Relaxed structures: Se

In pure Se, one Se atom in 27 was replaced by Sb or Bi. All runs used one cell of 27 atoms, in which the atoms and the lattice relaxed.

Sb substituting for Se in Se (P3121), 1 in 27, relaxed in rev-vdW-DF2 (VASP):
27
Lattice="-6.2957 3.6348 5.2546 -6.1546 -3.6086 -5.101 -0.0479 -7.1344 5.101" pbc="T T T"
Se -5.629 -4.534 -3.435
Sb -5.593 -2.538 -1.666
Se -3.275 -3.461 -0.147
Se -5.166 -7.128 -0.01
Se -7.303 -3.567 0.102
Se -3.575 -7.931 1.703
Se -9.949 -4.529 1.823
Se -1.618 -4.488 1.758
Se -5.703 -4.418 1.777
Se -7.814 -0.856 1.826
Se -3.626 -0.856 1.779
Se -7.598 -8.127 1.916
Se -3.598 -6.135 3.435
Se -1.657 -2.773 3.435
Se -7.784 -6.299 3.52
Se -9.943 -2.719 3.49
Se -5.733 -2.684 3.492
Se -3.715 0.847 3.533
Se -7.894 0.927 3.503
Se -1.059 -7.1 5.092
Se -3.161 -3.596 5.111
Se -9.369 -7.121 5.197
Se -5.165 -7.013 5.166
Se -7.295 -3.521 5.191
Se -5.28 -0.063 5.2
Se -5.782 -4.395 6.933
Se -5.838 -2.624 8.632

Sb substituting for Se in Se (P3121), 1 in 27, relaxed in LDA (CP2K):
27
Lattice="-6.0603 3.4989 5.1252 -5.9705 -3.4763 -5.0313 -0.0253 -6.9087 5.0313" pbc="T T T"
Se -5.423 -4.413 -3.39
Sb -5.39 -2.411 -1.656
Se -3.172 -3.391 -0.123
Se -5.045 -6.906 0.004
Se -7.106 -3.441 0.077
Se -9.083 -0.007 0.059
Se -3.412 -7.712 1.679
Se -1.501 -4.384 1.739
Se -5.499 -4.305 1.722
Se -3.484 -0.884 1.715
Se -7.372 -7.89 1.842
Se -9.582 -4.436 1.755
Se -7.521 -0.908 1.754
Se -7.512 -6.046 3.437
Se -3.429 -5.88 3.375
Se -9.569 -2.605 3.396
Se -1.541 -2.61 3.375
Se -5.528 -2.53 3.401
Se -3.558 0.848 3.448
Se -7.566 0.908 3.407
Se -1.03 -6.885 5.028
Se -3.098 -3.463 5.011
Se -5.024 -6.782 5.071
Se -7.08 -3.407 5.087
Se -5.137 -0.079 5.089
Se -5.522 -4.307 6.789
Se -5.539 -2.524 8.475

Bi substituting for Se in Se (P3121), 1 in 27, relaxed in r2SCAN+D3(BJ) (VASP):
27
Lattice="-6.536 3.7736 5.1711 -6.394 -3.7643 -5.0133 -0.063 -7.4196 5.0133" pbc="T T T"
Se -5.923 -4.685 -3.44
Bi -5.815 -2.656 -1.636
Se -3.361 -3.587 -0.154
Se -5.313 -7.385 -0.029
Se -7.518 -3.764 0.168
Se -3.793 -8.153 1.665
Se -1.786 -4.601 1.689
Se -10.394 -4.662 1.806
Se -5.94 -4.552 1.774
Se -8.167 -0.821 1.814
Se -3.767 -0.821 1.77
Se -7.911 -8.416 1.896
Se -3.784 -6.449 3.377
Se -1.792 -2.998 3.377
Se -10.376 -2.896 3.417
Se -8.266 0.904 3.449
Se -8.105 -6.645 3.463
Se -5.951 -2.885 3.453
Se -3.884 0.812 3.495
Se -1.063 -7.367 4.981
Se -9.649 -7.421 5.099
Se -5.255 -7.309 5.09
Se -3.183 -3.795 5.065
Se -7.484 -3.68 5.096
Se -5.405 -0.086 5.107
Se -6.072 -4.495 6.829
Se -6.15 -2.77 8.472

Bi substituting for Se in Se (P3121), 1 in 27, relaxed in rev-vdW-DF2 (VASP):
27
Lattice="-6.3389 3.6598 5.2744 -6.1743 -3.6147 -5.1057 -0.0433 -7.1545 5.1057" pbc="T T T"
Se -5.661 -4.595 -3.481
Bi -5.606 -2.523 -1.664
Se -3.218 -3.491 -0.126
Se -5.178 -7.135 -0.004
Se -9.373 0.013 0.114
Se -7.372 -3.607 0.153
Se -3.577 -7.914 1.709
Se -10.025 -4.539 1.847
Se -1.6 -4.494 1.779
Se -5.736 -4.436 1.791
Se -7.864 -0.858 1.832
Se -3.64 -0.844 1.78
Se -7.681 -8.094 1.902
Se -3.593 -6.116 3.441
Se -1.652 -2.755 3.441
Se -7.842 -6.293 3.539
Se -10.01 -2.717 3.501
Se -5.751 -2.695 3.498
Se -7.917 0.93 3.512
Se -3.736 0.84 3.55
Se -1.066 -7.133 5.091
Se -3.184 -3.579 5.104
Se -5.158 -7.001 5.174
Se -7.314 -3.51 5.204
Se -5.307 -0.084 5.205
Se -5.815 -4.376 6.953
Se -5.89 -2.614 8.659

Bi substituting for Se in Se (P3121), 1 in 27, relaxed in LDA (CP2K):
27
Lattice="-6.0978 3.5206 5.1587 -5.9791 -3.4758 -5.045 -0.0206 -6.9159 5.045" pbc="T T T"
Se -5.455 -4.469 -3.437
Bi -5.4 -2.402 -1.656
Se -3.121 -3.407 -0.092
Se -5.045 -6.896 0.009
Se -7.163 -3.483 0.125
Se -9.109 -0.002 0.076
Se -3.407 -7.677 1.681
Se -5.526 -4.321 1.743
Se -3.491 -0.865 1.723
Se -7.431 -7.846 1.824
Se -9.643 -4.427 1.783
Se -1.488 -4.375 1.761
Se -7.565 -0.894 1.77
Se -3.419 -5.85 3.389
Se -9.623 -2.588 3.421
Se -1.53 -2.579 3.389
Se -5.542 -2.541 3.418
Se -7.589 0.915 3.431
Se -7.552 -6.034 3.46
Se -3.569 0.844 3.47
Se -1.041 -6.91 5.035
Se -3.106 -3.441 5.017
Se -5.007 -6.754 5.096
Se -7.093 -3.395 5.112
Se -5.152 -0.092 5.108
Se -5.553 -4.283 6.823
Se -5.59 -2.514 8.518
